Crystal record: SbAl3As4 (P-43m)

SbAl3As4 was modelled from InAl3As4 (P-43m; itself made from AlAs by substitution) by replacing In by Sb.

How was it computed?
The geometry is from PBEsol (VASP, 450 eV cutoff) under symmetry constraints. Values from the machine-learned potential PET-OMAD-S follow a separate relaxation.

Computing times, on virtual CPUs of a shared Intel Xeon server
Method | k-points | One run
PBEsol (VASP) | 7×7×7 | not given
r2SCAN (GPAW) | 7×7×7 | 7.9 min on 2 CPUs
HSE06+D3(BJ) (VASP) | 4×4×4 | not given
PET-OMAD-S | n/a | under 1 s on 1 CPU
One run is the wall time to compute the 8-atom cell from scratch, at fixed geometry with those k-points, plus any analysis of its bands, orbitals and charges, which differs between methods.

A machine-learned potential finds that this structure, once disturbed, distorts and gains at least 11 meV per atom. PBEsol: This metal's shear constants change too much with the k-mesh or smearing to give. The density of states is a broadened average over interpolated bands, and can be 20% or more from the value at the Fermi level itself.

What does the calculation predict?
Property | Method and value
Formation energy (eV/atom) | PBEsol gives −0.144
Volume per atom (Å³) | PBEsol gives 25.10, PET-OMAD-S gives 24.97
Density of states at E_F (states/eV per atom) | PBEsol gives 0.27
Highest phonon at Γ (cm⁻¹) | PBEsol gives 331, PET-OMAD-S gives 331

It has no band gap in PBEsol.

What is known of its stability?
At 0 K, PET-OMAD-S finds a vibration that is very soft or unstable.

Where are the atoms?
The crystal is cubic (P-43m). Its primitive cell in fractional coordinates:
a, b, c = 5.856, 5.856, 5.856 Å; α, β, γ = 90°, 90°, 90°
Al 0 0 0.5
Al 0.5 0 0
Al 0 0.5 0
As 0.2296 0.2296 0.7704
As 0.7704 0.2296 0.2296
As 0.2296 0.7704 0.2296
As 0.7704 0.7704 0.7704
Sb 0.5 0.5 0.5